Relaxed structures: MnGa2Al6

In MnGa2Al6, every Al atom was replaced by In or Sn. Each began in the structure of MnGa2Al6, and the atoms and the lattice relaxed within its symmetry.

MnGa2Al6 (P-62m), relaxed in HSE12 (our DFT code):
{"group": "P-62m", "cell": {"a": 7.139, "c": 3.151}, "sites": [["Al", "3f", 0, 0.6407, 0], ["Al", "3g", 0, 0.2556, 0.5], ["Ga", "2d", "1/3", "2/3", 0.5], ["Mn", "1a", 0, 0, 0]]}

MnGa2In6 (P-62m), spin-polarized, relaxed in PBEsol (our DFT code) (doubtful: it relaxed to a cell whose proportions differ from the given one's by over 8%):
{"group": "P-62m", "cell": {"a": 7.744, "c": 3.764}, "sites": [["Ga", "2d", "1/3", "2/3", 0.5], ["In", "3f", 0, 0.6224, 0], ["In", "3g", 0, 0.2681, 0.5], ["Mn", "1a", 0, 0, 0]]}

MnGa2In6 (P-62m), spin-polarized, relaxed in HSE12 (our DFT code):
{"group": "P-62m", "cell": {"a": 7.724, "c": 4.141}, "sites": [["Ga", "2d", "1/3", "2/3", 0.5], ["In", "3f", 0, 0.6093, 0], ["In", "3g", 0, 0.2757, 0.5], ["Mn", "1a", 0, 0, 0]]}

MnGa2In6 (P-62m), spin-polarized, relaxed in HSE06 (our DFT code):
{"group": "P-62m", "cell": {"a": 7.738, "c": 4.128}, "sites": [["Ga", "2d", "1/3", "2/3", 0.5], ["In", "3f", 0, 0.6107, 0], ["In", "3g", 0, 0.2744, 0.5], ["Mn", "1a", 0, 0, 0]]}

MnGa2Sn6 (P-62m), spin-polarized, not the ground state, relaxed in PBEsol (our DFT code):
{"group": "P-62m", "cell": {"a": 7.633, "c": 3.993}, "sites": [["Ga", "2d", "1/3", "2/3", 0.5], ["Mn", "1a", 0, 0, 0], ["Sn", "3f", 0, 0.6268, 0], ["Sn", "3g", 0, 0.2494, 0.5]]}

MnGa2Sn6 (P-62m), spin-polarized, not the ground state, relaxed in AM05 (VASP):
{"group": "P-62m", "cell": {"a": 7.644, "c": 3.96}, "sites": [["Ga", "2d", "1/3", "2/3", 0.5], ["Mn", "1a", 0, 0, 0], ["Sn", "3f", 0, 0.626, 0], ["Sn", "3g", 0, 0.2491, 0.5]]}

MnGa2Sn6 (P-62m), spin-polarized, not the ground state, relaxed in HSE12 (our DFT code):
{"group": "P-62m", "cell": {"a": 7.644, "c": 4.303}, "sites": [["Ga", "2d", "1/3", "2/3", 0.5], ["Mn", "1a", 0, 0, 0], ["Sn", "3f", 0, 0.606, 0], ["Sn", "3g", 0, 0.2654, 0.5]]}

MnGa2Sn6 (P-62m), spin-polarized, not the ground state, relaxed in HSE06 (our DFT code):
{"group": "P-62m", "cell": {"a": 7.641, "c": 4.302}, "sites": [["Ga", "2d", "1/3", "2/3", 0.5], ["Mn", "1a", 0, 0, 0], ["Sn", "3f", 0, 0.6093, 0], ["Sn", "3g", 0, 0.2622, 0.5]]}
